Relaxed structures: K4CdAs2

In K4CdAs2, a fraction x of the As atoms was replaced by P. Every composition used one cell of 7 atoms with 2 of these sites, and the atoms and the lattice relaxed.

K4CdAs2 (R-3m), relaxed in r2SCAN+rVV10 (VASP):
{"group": "R-3m", "cell": {"a": 5.741, "c": 27.694}, "sites": [["As", "6c", 0, 0, 0.0896], ["Cd", "3a", 0, 0, 0], ["K", "6c", 0, 0, 0.208], ["K", "6c", 0, 0, 0.391]]}

K4CdAsP (R3m), relaxed in PBEsol (VASP):
{"group": "R3m", "cell": {"a": 5.683, "c": 27.256}, "sites": [["As", "3a", 0, 0, 0.0895], ["Cd", "3a", 0, 0, 0.9986], ["K", "3a", 0, 0, 0.2095], ["K", "3a", 0, 0, 0.3912], ["K", "3a", 0, 0, 0.6069], ["K", "3a", 0, 0, 0.7935], ["P", "3a", 0, 0, 0.9109]]}

K4CdAsP (R3m), relaxed in LDA (GPAW):
{"group": "R3m", "cell": {"a": 5.55, "c": 26.741}, "sites": [["As", "3a", 0, 0, 0.91], ["Cd", "3a", 0, 0, 0.0013], ["K", "3a", 0, 0, 0.2065], ["K", "3a", 0, 0, 0.3927], ["K", "3a", 0, 0, 0.6094], ["K", "3a", 0, 0, 0.7907], ["P", "3a", 0, 0, 0.0894]]}

K4CdAsP (R3m), relaxed in r2SCAN+rVV10 (VASP):
{"group": "R3m", "cell": {"a": 5.691, "c": 27.327}, "sites": [["As", "3a", 0, 0, 0.9105], ["Cd", "3a", 0, 0, 0.0013], ["K", "3a", 0, 0, 0.2066], ["K", "3a", 0, 0, 0.3928], ["K", "3a", 0, 0, 0.6092], ["K", "3a", 0, 0, 0.7906], ["P", "3a", 0, 0, 0.0889]]}

K4CdP2 (R-3m), relaxed in LDA (GPAW):
{"group": "R-3m", "cell": {"a": 5.501, "c": 26.384}, "sites": [["Cd", "3a", 0, 0, 0], ["K", "6c", 0, 0, 0.2079], ["K", "6c", 0, 0, 0.3924], ["P", "6c", 0, 0, 0.0893]]}

K4CdP2 (R-3m), relaxed in r2SCAN+rVV10 (VASP):
{"group": "R-3m", "cell": {"a": 5.641, "c": 26.96}, "sites": [["Cd", "3a", 0, 0, 0], ["K", "6c", 0, 0, 0.2079], ["K", "6c", 0, 0, 0.3925], ["P", "6c", 0, 0, 0.0888]]}
